Hf2Ti3Pt (R-3m)

Hf2Ti3Pt was built from Hf2V3Pt (R-3m) by replacing V by Ta, then replacing Ta by Ti.

How was it computed?
r2SCAN: meta-GGA DFT (our DFT code), gave the structure
HSE06: hybrid DFT (our DFT code), relaxed for itself
PBEsol: plane-wave DFT (our DFT code), relaxed for itself
PET-OMAD-S: machine-learned potential, relaxed for itself

Computing times, on virtual CPUs of a shared AMD EPYC server
Method | k-points | One run
r2SCAN (our DFT code) | 8×8×8 | 48 s on 1 CPU
PBEsol (our DFT code) | 8×8×8 | 28 s on 1 CPU
r2SCAN+SOC (our DFT code) | 8×8×8 | 92 s on 2 CPUs
MS-B86bl (VASP) | 8×8×8 | not given
HSE06 (our DFT code) | 7×7×7 | 71 s on 6 CPUs
HSEsol (our DFT code) | 7×7×7 | 71 s on 6 CPUs
PET-OMAD-S | n/a | under 1 s on 1 CPU
One run is the wall time to compute the 6-atom cell from scratch, at fixed geometry with those k-points, plus any analysis of its bands, orbitals and charges, which differs between methods.

HSE06 tends to make a metal's bands too wide and its moments too large, so a GGA is often nearer to measurement. The density of states is a broadened average over interpolated bands, and can be 20% or more from the value at the Fermi level itself.

Where are the atoms?
The crystal is trigonal (R-3m). Its primitive cell in fractional coordinates:
a, b, c = 5.253, 5.253, 5.253 Å; α, β, γ = 63.07°, 63.07°, 63.07°
Ti 0 0 0.5
Ti 0.5 0 0
Ti 0 0.5 0
Hf 0.3764 0.3764 0.3764
Hf 0.6236 0.6236 0.6236
Pt 0 0 0

What is known of its stability?
At 0 K, r2SCAN finds no imaginary vibration at the zone centre.

What does the calculation predict?
Formation energy (eV/atom): r2SCAN gives −0.478, HSE06 gives −0.479, PBEsol gives −0.457, PET-OMAD-S gives −0.434
Volume per atom (Å³): r2SCAN gives 18.25, HSE06 gives 18.34, PBEsol gives 17.70, PET-OMAD-S gives 17.65
Bulk modulus (GPa): HSE06 gives 145, PBEsol gives 144, PET-OMAD-S gives 116
Density of states at E_F (states/eV per atom): r2SCAN gives 1.23, HSE06 gives 0.90, PBEsol gives 1.26
Shear modulus (GPa): HSE06 gives 68, PBEsol gives 56, PET-OMAD-S gives 36
Debye temperature from elasticity (K): HSE06 gives 320, PBEsol gives 290, PET-OMAD-S gives 235

It has no band gap in r2SCAN, and the states at the Fermi level are mainly Ti d and Hf d. It has none in HSE06 or HSEsol either.